Crystal record: MgZn5CdO7 (Cm)

This crystal was modelled from MgZn6O7 (Imm2; itself made from ZnO by substitution) by replacing 16.7% of the Zn by Cd in an ordered pattern.

Method
Structure relaxed by r2SCAN in our DFT code. Also run on that structure: the hybrid HSE06 (VASP). Relaxed separately: PBEsol (our DFT code).

Computing times, on virtual CPUs of a shared AMD EPYC server
Method | k-points | One run
r2SCAN (our DFT code) | 7×7×7 | 4.8 min on 1 CPU
PBEsol (our DFT code) | 7×7×7 | 2.7 min on 1 CPU
HSE06 (VASP) | 4×4×4 | not given
One run is the wall time to compute the 14-atom cell from scratch, at fixed geometry with those k-points, plus any analysis of its bands, orbitals and charges, which differs between methods.

Structure
Monoclinic, Cm (No. 8), with a = 23.475 Å, b = 3.262 Å, c = 4.600 Å, β = 101.3°
O 2a (0.4916, 0, 0.752), 2a (0.0708, 0, 0.261), 2a (0.6513, 0, 0.913), 2a (0.2167, 0, 0.474), 2a (0.7876, 0, 0.046), 2a (0.3553, 0, 0.613), 2a (0.9266, 0, 0.181)
Mg 2a (0.9950, 0, 0.990)
Cd 2a (0.5718, 0, 0.579)
Zn 2a (0.1474, 0, 0.151), 2a (0.7188, 0, 0.720), 2a (0.2861, 0, 0.289), 2a (0.8567, 0, 0.860), 2a (0.4241, 0, 0.423)

Stability
At 0 K, r2SCAN finds no imaginary vibration at the zone centre. Its r2SCAN energy of mixing from MgZn6O7 and MgCd6O7 in the Imm2 structure is +7 meV/atom.

Properties
Property | r2SCAN | HSE06 | PBEsol
Band gap (eV) | 1.12 | 2.32 | 0.62
Formation energy (eV/atom) | −1.724 | n/a | −1.557
Volume per atom (Å³) | 12.34 | n/a | 12.30
Bulk modulus (GPa) | n/a | n/a | 134
Harmonic-mean electron mass (m_e) | 0.200 | n/a | 0.137

In r2SCAN the gap is direct; the valence edge is mainly O p and Zn d; the conduction edge is mainly Zn s and O s. r2SCAN+D4 in our DFT code has no result, as its dispersion term jumps near this geometry.